Relaxed structures: Sn2SiGe3

Biaxial strain was applied to Sn2SiGe3 in the (001) plane. Positive strain is tensile. Indices refer to the conventional cell of the ordered crystal (Imm2). On the tetragonal axes of the simpler crystal in which Si and Ge aren't told apart, (001) is of the type {001}. The atoms and the rest of the lattice relaxed, so that the only stress is the imposed one.

Sn2SiGe3 (Imm2), relaxed in LDA (CP2K):
{"group": "Imm2", "cell": {"a": 4.12, "b": 4.13, "c": 17.579}, "sites": [["Ge", "2a", 0, 0, 0.0057], ["Ge", "2a", 0, 0, 0.3295], ["Ge", "2b", 0, 0.5, 0.253], ["Si", "2b", 0, 0.5, 0.5796], ["Sn", "2a", 0, 0, 0.6647], ["Sn", "2b", 0, 0.5, 0.9175]]}

Sn2SiGe3 (Imm2), -1% biaxial strain in the (001) plane, relaxed in PBEsol (VASP):
{"group": "Imm2", "cell": {"a": 4.13, "b": 4.149, "c": 18.015}, "sites": [["Ge", "2a", 0, 0, 0.0063], ["Ge", "2a", 0, 0, 0.3291], ["Ge", "2b", 0, 0.5, 0.2532], ["Si", "2b", 0, 0.5, 0.5793], ["Sn", "2a", 0, 0, 0.6643], ["Sn", "2b", 0, 0.5, 0.9178]]}

Sn2SiGe3 (Imm2), -1% biaxial strain in the (001) plane, relaxed in LDA (CP2K):
{"group": "Imm2", "cell": {"a": 4.079, "b": 4.088, "c": 17.714}, "sites": [["Ge", "2a", 0, 0, 0.0057], ["Ge", "2a", 0, 0, 0.3295], ["Ge", "2b", 0, 0.5, 0.253], ["Si", "2b", 0, 0.5, 0.5796], ["Sn", "2a", 0, 0, 0.6647], ["Sn", "2b", 0, 0.5, 0.9175]]}

Sn2SiGe3 (Imm2), -0.5% biaxial strain in the (001) plane, relaxed in PBEsol (VASP):
{"group": "Imm2", "cell": {"a": 4.15, "b": 4.17, "c": 17.939}, "sites": [["Ge", "2a", 0, 0, 0.2532], ["Ge", "2b", 0, 0.5, 0.0062], ["Ge", "2b", 0, 0.5, 0.3291], ["Si", "2a", 0, 0, 0.5794], ["Sn", "2a", 0, 0, 0.9178], ["Sn", "2b", 0, 0.5, 0.6643]]}

Sn2SiGe3 (Imm2), -0.5% biaxial strain in the (001) plane, relaxed in LDA (CP2K):
{"group": "Imm2", "cell": {"a": 4.1, "b": 4.109, "c": 17.646}, "sites": [["Ge", "2a", 0, 0, 0.253], ["Ge", "2b", 0, 0.5, 0.0057], ["Ge", "2b", 0, 0.5, 0.3295], ["Si", "2a", 0, 0, 0.5796], ["Sn", "2a", 0, 0, 0.9175], ["Sn", "2b", 0, 0.5, 0.6647]]}

Sn2SiGe3 (Imm2), +0.5% biaxial strain in the (001) plane, relaxed in PBEsol (VASP):
{"group": "Imm2", "cell": {"a": 4.192, "b": 4.212, "c": 17.784}, "sites": [["Ge", "2a", 0, 0, 0.0062], ["Ge", "2a", 0, 0, 0.3292], ["Ge", "2b", 0, 0.5, 0.2531], ["Si", "2b", 0, 0.5, 0.5794], ["Sn", "2a", 0, 0, 0.6643], ["Sn", "2b", 0, 0.5, 0.9178]]}

Sn2SiGe3 (Imm2), +0.5% biaxial strain in the (001) plane, relaxed in LDA (CP2K):
{"group": "Imm2", "cell": {"a": 4.141, "b": 4.15, "c": 17.509}, "sites": [["Ge", "2a", 0, 0, 0.0056], ["Ge", "2a", 0, 0, 0.3296], ["Ge", "2b", 0, 0.5, 0.2529], ["Si", "2b", 0, 0.5, 0.5796], ["Sn", "2a", 0, 0, 0.6647], ["Sn", "2b", 0, 0.5, 0.9175]]}

Sn2SiGe3 (Imm2), +1% biaxial strain in the (001) plane, relaxed in PBEsol (VASP):
{"group": "Imm2", "cell": {"a": 4.213, "b": 4.233, "c": 17.706}, "sites": [["Ge", "2a", 0, 0, 0.0062], ["Ge", "2a", 0, 0, 0.3292], ["Ge", "2b", 0, 0.5, 0.2531], ["Si", "2b", 0, 0.5, 0.5795], ["Sn", "2a", 0, 0, 0.6643], ["Sn", "2b", 0, 0.5, 0.9178]]}

Sn2SiGe3 (Imm2), +1% biaxial strain in the (001) plane, relaxed in LDA (CP2K):
{"group": "Imm2", "cell": {"a": 4.162, "b": 4.171, "c": 17.439}, "sites": [["Ge", "2a", 0, 0, 0.2529], ["Ge", "2b", 0, 0.5, 0.0056], ["Ge", "2b", 0, 0.5, 0.3296], ["Si", "2a", 0, 0, 0.5797], ["Sn", "2a", 0, 0, 0.9175], ["Sn", "2b", 0, 0.5, 0.6647]]}

Sn2SiGe3 (Imm2), +1% biaxial strain in the (001) plane, other dimensions held, relaxed in PBEsol (VASP):
{"group": "Imm2", "cell": {"a": 4.213, "b": 4.233, "c": 17.863}, "sites": [["Ge", "2a", 0, 0, 0.2531], ["Ge", "2b", 0, 0.5, 0.0061], ["Ge", "2b", 0, 0.5, 0.3292], ["Si", "2a", 0, 0, 0.5795], ["Sn", "2a", 0, 0, 0.9178], ["Sn", "2b", 0, 0.5, 0.6643]]}

Sn2SiGe3 (Imm2), +1% biaxial strain in the (001) plane, other dimensions held, relaxed in LDA (CP2K):
{"group": "Imm2", "cell": {"a": 4.162, "b": 4.171, "c": 17.578}, "sites": [["Ge", "2a", 0, 0, 0.2529], ["Ge", "2b", 0, 0.5, 0.0056], ["Ge", "2b", 0, 0.5, 0.3296], ["Si", "2a", 0, 0, 0.5797], ["Sn", "2a", 0, 0, 0.9175], ["Sn", "2b", 0, 0.5, 0.6647]]}
